Relaxed structures: HFeO2

In HFeO2 at 6 GPa, every O atom was replaced by S or Se. Each began in the structure of HFeO2, and the atoms and the lattice relaxed at 6 GPa within its symmetry.

HFeO2 (P-1), at 6 GPa, spin-polarized, relaxed in PBEsol (VASP):
{"group": "P-1", "cell": {"a": 4.748, "b": 4.83, "c": 6.057, "alpha": 99.19, "beta": 98.96, "gamma": 101.64}, "sites": [["Fe", "2i", 0.2102, 0.4602, 0.3407], ["Fe", "2i", 0.2899, 0.0399, 0.6593], ["H", "1a", 0, 0, 0], ["H", "1e", 0.5, 0.5, 0], ["H", "2i", 0.2498, 0.7501, 0.9998], ["O", "2i", 0.0231, 0.2731, 0.5926], ["O", "2i", 0.0929, 0.8429, 0.8716], ["O", "2i", 0.4072, 0.6571, 0.1285], ["O", "2i", 0.4768, 0.2268, 0.4073]]}

HFeO2 (P-1), at 6 GPa, spin-polarized, relaxed in LDA (CP2K):
{"group": "P-1", "cell": {"a": 2.993, "b": 3.695, "c": 5.996, "alpha": 89.75, "beta": 75.57, "gamma": 89.0}, "sites": [["Fe", "2i", 0.329, 0.7501, 0.3421], ["H", "1a", 0, 0, 0], ["H", "1c", 0, 0.5, 0], ["O", "2i", 0.065, 0.2499, 0.8707], ["O", "2i", 0.2965, 0.2501, 0.4067]]}

HFeS2 (P-1), at 6 GPa, relaxed in PBEsol (VASP):
{"group": "P-1", "cell": {"a": 5.28, "b": 5.334, "c": 7.723, "alpha": 102.54, "beta": 99.44, "gamma": 110.98}, "sites": [["Fe", "2i", 0.2202, 0.4672, 0.3535], ["Fe", "2i", 0.3441, 0.1025, 0.6447], ["H", "1a", 0, 0, 0], ["H", "1e", 0.5, 0.5, 0], ["H", "2i", 0.2763, 0.8166, 0.95], ["S", "2i", 0.0288, 0.2817, 0.5664], ["S", "2i", 0.1254, 0.9127, 0.8313], ["S", "2i", 0.3167, 0.6016, 0.1204], ["S", "2i", 0.4647, 0.2103, 0.4059]]}

HFeS2 (P-1), at 6 GPa, relaxed in LDA (CP2K):
{"group": "P-1", "cell": {"a": 5.262, "b": 5.301, "c": 7.61, "alpha": 102.26, "beta": 100.12, "gamma": 110.82}, "sites": [["Fe", "2i", 0.2185, 0.4669, 0.3528], ["Fe", "2i", 0.3455, 0.1011, 0.6454], ["H", "1a", 0, 0, 0], ["H", "1e", 0.5, 0.5, 0], ["H", "2i", 0.2696, 0.8057, 0.9585], ["S", "2i", 0.0303, 0.2823, 0.5686], ["S", "2i", 0.1288, 0.9127, 0.8337], ["S", "2i", 0.3155, 0.5992, 0.118], ["S", "2i", 0.4633, 0.2102, 0.4046]]}

HFeSe2 (P-1), at 6 GPa, relaxed in PBEsol (VASP):
{"group": "P-1", "cell": {"a": 5.609, "b": 5.637, "c": 7.572, "alpha": 89.73, "beta": 88.08, "gamma": 68.15}, "sites": [["Fe", "2i", 0.0468, 0.7115, 0.3548], ["Fe", "2i", 0.467, 0.281, 0.3539], ["H", "1a", 0, 0, 0], ["H", "1e", 0.5, 0.5, 0], ["H", "2i", 0.302, 0.1629, 0.96], ["Se", "2i", 0.2175, 0.9951, 0.8322], ["Se", "2i", 0.2438, 0.4709, 0.1141], ["Se", "2i", 0.2496, 0.4974, 0.6006], ["Se", "2i", 0.2548, 0.9979, 0.4306]]}

HFeSe2 (P-1), at 6 GPa, relaxed in LDA (CP2K):
{"group": "P-1", "cell": {"a": 5.588, "b": 5.608, "c": 7.513, "alpha": 90.04, "beta": 91.83, "gamma": 111.76}, "sites": [["Fe", "2i", 0.0467, 0.2894, 0.6451], ["Fe", "2i", 0.4674, 0.7201, 0.6462], ["H", "1a", 0, 0, 0], ["H", "1e", 0.5, 0.5, 0], ["H", "2i", 0.2935, 0.8274, 0.036], ["Se", "2i", 0.2173, 0.0026, 0.167], ["Se", "2i", 0.2458, 0.5302, 0.8865], ["Se", "2i", 0.2494, 0.5019, 0.3987], ["Se", "2i", 0.2551, 0.0028, 0.5701]]}
